Relaxed structures: Nb3GaC

In Nb3GaC, one Nb atom in 18 (14-fold site) was replaced by Ti or Hf. All runs used one cell of 30 atoms, in which the atoms and the lattice relaxed.

Nb3GaC (Cmcm), relaxed in HSE06:
{"group": "Cmcm", "cell": {"a": 3.27, "b": 10.709, "c": 8.391}, "sites": [["C", "4a", 0, 0, 0], ["Ga", "4c", 0, 0.2555, 0.75], ["Nb", "4c", 0, 0.0497, 0.25], ["Nb", "8f", 0, 0.3692, 0.0505]]}

Ti substituting for Nb (14-fold site) in Nb3GaC (Cmcm), 1 in 18, relaxed in r2SCAN:
{"group": "Amm2", "cell": {"a": 8.407, "b": 9.85, "c": 10.74}, "sites": [["C", "4c", 0.2469, 0, 0.3328], ["C", "8f", 0.2496, 0.167, 0.834], ["Ga", "2a", 0, 0, 0.0784], ["Ga", "2b", 0.5, 0, 0.5897], ["Ga", "4d", 0, 0.1621, 0.576], ["Ga", "4e", 0.5, 0.1682, 0.0887], ["Nb", "2b", 0.5, 0, 0.2811], ["Nb", "4c", 0.2002, 0, 0.7037], ["Nb", "4c", 0.3018, 0, 0.9657], ["Nb", "4d", 0, 0.1679, 0.886], ["Nb", "4e", 0.5, 0.1669, 0.7836], ["Nb", "8f", 0.1976, 0.1672, 0.2017], ["Nb", "8f", 0.3013, 0.1653, 0.4639], ["Ti", "2a", 0, 0, 0.3793]]}

Ti substituting for Nb (14-fold site) in Nb3GaC (Cmcm), 1 in 18, relaxed in PBEsol:
{"group": "Amm2", "cell": {"a": 8.373, "b": 9.75, "c": 10.685}, "sites": [["C", "4c", 0.2466, 0, 0.3328], ["C", "8f", 0.2497, 0.167, 0.834], ["Ga", "2a", 0, 0, 0.0789], ["Ga", "2b", 0.5, 0, 0.5888], ["Ga", "4d", 0, 0.1623, 0.5767], ["Ga", "4e", 0.5, 0.1679, 0.0882], ["Nb", "2b", 0.5, 0, 0.2825], ["Nb", "4c", 0.2016, 0, 0.704], ["Nb", "4c", 0.3003, 0, 0.965], ["Nb", "4d", 0, 0.1678, 0.885], ["Nb", "4e", 0.5, 0.1669, 0.7842], ["Nb", "8f", 0.1991, 0.1672, 0.2022], ["Nb", "8f", 0.2998, 0.1655, 0.4635], ["Ti", "2a", 0, 0, 0.379]]}

Ti substituting for Nb (14-fold site) in Nb3GaC (Cmcm), 1 in 18, relaxed in HSE06:
{"group": "Amm2", "cell": {"a": 8.371, "b": 9.821, "c": 10.691}, "sites": [["C", "4c", 0.2467, 0, 0.3326], ["C", "8f", 0.2496, 0.167, 0.8341], ["Ga", "2a", 0, 0, 0.079], ["Ga", "2b", 0.5, 0, 0.5895], ["Ga", "4d", 0, 0.1617, 0.5762], ["Ga", "4e", 0.5, 0.168, 0.0885], ["Nb", "2b", 0.5, 0, 0.2812], ["Nb", "4c", 0.2006, 0, 0.705], ["Nb", "4c", 0.3016, 0, 0.9647], ["Nb", "4d", 0, 0.1679, 0.8862], ["Nb", "4e", 0.5, 0.1667, 0.7836], ["Nb", "8f", 0.1976, 0.1674, 0.2027], ["Nb", "8f", 0.3014, 0.1654, 0.4628], ["Ti", "2a", 0, 0, 0.3785]]}

Hf substituting for Nb (14-fold site) in Nb3GaC (Cmcm), 1 in 18, relaxed in r2SCAN:
{"group": "Amm2", "cell": {"a": 8.463, "b": 9.89, "c": 10.724}, "sites": [["C", "4c", 0.2536, 0, 0.3327], ["C", "8f", 0.25, 0.1667, 0.8335], ["Ga", "2a", 0, 0, 0.0795], ["Ga", "2b", 0.5, 0, 0.5892], ["Ga", "4d", 0, 0.1686, 0.5813], ["Ga", "4e", 0.5, 0.1667, 0.0878], ["Hf", "2a", 0, 0, 0.3839], ["Nb", "2b", 0.5, 0, 0.2803], ["Nb", "4c", 0.1996, 0, 0.7022], ["Nb", "4c", 0.3011, 0, 0.9642], ["Nb", "4d", 0, 0.1674, 0.8844], ["Nb", "4e", 0.5, 0.1667, 0.7824], ["Nb", "8f", 0.2016, 0.167, 0.2015], ["Nb", "8f", 0.3032, 0.1667, 0.4643]]}

Hf substituting for Nb (14-fold site) in Nb3GaC (Cmcm), 1 in 18, relaxed in PBEsol:
{"group": "Amm2", "cell": {"a": 8.432, "b": 9.789, "c": 10.669}, "sites": [["C", "4c", 0.2535, 0, 0.3328], ["C", "8f", 0.2501, 0.1667, 0.8335], ["Ga", "2a", 0, 0, 0.0799], ["Ga", "2b", 0.5, 0, 0.5884], ["Ga", "4d", 0, 0.1687, 0.5819], ["Ga", "4e", 0.5, 0.1667, 0.0872], ["Hf", "2a", 0, 0, 0.3832], ["Nb", "2b", 0.5, 0, 0.2813], ["Nb", "4c", 0.2012, 0, 0.7026], ["Nb", "4c", 0.2997, 0, 0.9639], ["Nb", "4d", 0, 0.1671, 0.8833], ["Nb", "4e", 0.5, 0.1666, 0.7833], ["Nb", "8f", 0.2031, 0.1668, 0.202], ["Nb", "8f", 0.3018, 0.1667, 0.4639]]}

Hf substituting for Nb (14-fold site) in Nb3GaC (Cmcm), 1 in 18, relaxed in HSE06:
{"group": "Amm2", "cell": {"a": 8.433, "b": 9.86, "c": 10.678}, "sites": [["C", "4c", 0.2539, 0, 0.3328], ["C", "8f", 0.25, 0.1668, 0.8334], ["Ga", "2a", 0, 0, 0.0798], ["Ga", "2b", 0.5, 0, 0.5887], ["Ga", "4d", 0, 0.1693, 0.5821], ["Ga", "4e", 0.5, 0.1662, 0.0875], ["Hf", "2a", 0, 0, 0.3844], ["Nb", "2b", 0.5, 0, 0.2808], ["Nb", "4c", 0.1999, 0, 0.7032], ["Nb", "4c", 0.3006, 0, 0.9628], ["Nb", "4d", 0, 0.1675, 0.8841], ["Nb", "4e", 0.5, 0.1667, 0.7822], ["Nb", "8f", 0.2022, 0.1668, 0.2026], ["Nb", "8f", 0.3035, 0.1669, 0.4632]]}
